Relaxed structures: MoRu3

In MoRu3, every Ru atom was replaced by Co or Cu. Each began in the structure of MoRu3, and the atoms and the lattice relaxed within its symmetry.

MoCo3 (P-6m2), spin-polarized, relaxed in PBE (Quantum ESPRESSO):
{"group": "P-6m2", "cell": {"a": 2.611, "c": 8.261}, "sites": [["Co", "1b", 0, 0, 0.5], ["Co", "2h", "1/3", "2/3", 0.264], ["Mo", "1a", 0, 0, 0]]}

MoCu3 (P-6m2), unstable to distortion according to a learned potential, relaxed in PBE (Quantum ESPRESSO) (doubtful):
{"group": "P-6m2", "cell": {"a": 2.642, "c": 8.686}, "sites": [["Cu", "1b", 0, 0, 0.5], ["Cu", "2h", "1/3", "2/3", 0.2611], ["Mo", "1a", 0, 0, 0]]}

MoCo3 (P-6m2), held on the lattice of MoRu3, spin-polarized, relaxed in PBE (Quantum ESPRESSO):
{"group": "P-6m2", "cell": {"a": 2.744, "c": 8.74}, "sites": [["Co", "1b", 0, 0, 0.5], ["Co", "2h", "1/3", "2/3", 0.2638], ["Mo", "1a", 0, 0, 0]]}
